Relaxed structures: Nb2CN

A uniaxial stress strained Nb2CN along [100]. Positive strain is tensile. The atoms and the rest of the lattice relaxed, so that the only stress is the imposed one.

Nb2CN (Imma), -1% uniaxial strain along [100], relaxed in PBE (VASP):
{"group": "Imma", "cell": {"a": 4.385, "b": 4.463, "c": 17.98}, "sites": [["C", "4e", 0, 0.25, 0.6889], ["C", "4e", 0, 0.25, 0.9358], ["N", "4e", 0, 0.25, 0.1857], ["N", "4e", 0, 0.25, 0.4379], ["Nb", "4e", 0, 0.25, 0.0571], ["Nb", "4e", 0, 0.25, 0.3103], ["Nb", "4e", 0, 0.25, 0.568], ["Nb", "4e", 0, 0.25, 0.8118]]}

Nb2CN (Imma), -0.5% uniaxial strain along [100], relaxed in PBE (VASP):
{"group": "Imma", "cell": {"a": 4.407, "b": 4.457, "c": 17.964}, "sites": [["C", "4e", 0, 0.25, 0.064], ["C", "4e", 0, 0.25, 0.3112], ["N", "4e", 0, 0.25, 0.5622], ["N", "4e", 0, 0.25, 0.8142], ["Nb", "4e", 0, 0.25, 0.1881], ["Nb", "4e", 0, 0.25, 0.4321], ["Nb", "4e", 0, 0.25, 0.6896], ["Nb", "4e", 0, 0.25, 0.9427]]}

Nb2CN (Imma), +0.5% uniaxial strain along [100], relaxed in PBE (VASP):
{"group": "Imma", "cell": {"a": 4.439, "b": 4.451, "c": 17.939}, "sites": [["C", "4e", 0, 0.25, 0.3138], ["C", "4e", 0, 0.25, 0.5612], ["N", "4e", 0, 0.25, 0.0642], ["N", "4e", 0, 0.25, 0.8127], ["Nb", "4e", 0, 0.25, 0.1924], ["Nb", "4e", 0, 0.25, 0.438], ["Nb", "4e", 0, 0.25, 0.6822], ["Nb", "4e", 0, 0.25, 0.9394]]}

Nb2CN (Imma), +1% uniaxial strain along [100], relaxed in PBE (VASP):
{"group": "Imma", "cell": {"a": 4.43, "b": 4.473, "c": 17.929}, "sites": [["C", "4e", 0, 0.25, 0.3137], ["C", "4e", 0, 0.25, 0.5612], ["N", "4e", 0, 0.25, 0.0642], ["N", "4e", 0, 0.25, 0.8128], ["Nb", "4e", 0, 0.25, 0.1923], ["Nb", "4e", 0, 0.25, 0.4379], ["Nb", "4e", 0, 0.25, 0.6822], ["Nb", "4e", 0, 0.25, 0.9393]]}

Nb2CN (Imma), +1% uniaxial strain along [100], other dimensions held, relaxed in PBE (VASP):
{"group": "Imma", "cell": {"a": 4.448, "b": 4.473, "c": 17.951}, "sites": [["C", "4e", 0, 0.25, 0.3139], ["C", "4e", 0, 0.25, 0.5612], ["N", "4e", 0, 0.25, 0.0642], ["N", "4e", 0, 0.25, 0.8126], ["Nb", "4e", 0, 0.25, 0.1925], ["Nb", "4e", 0, 0.25, 0.4381], ["Nb", "4e", 0, 0.25, 0.6821], ["Nb", "4e", 0, 0.25, 0.9394]]}
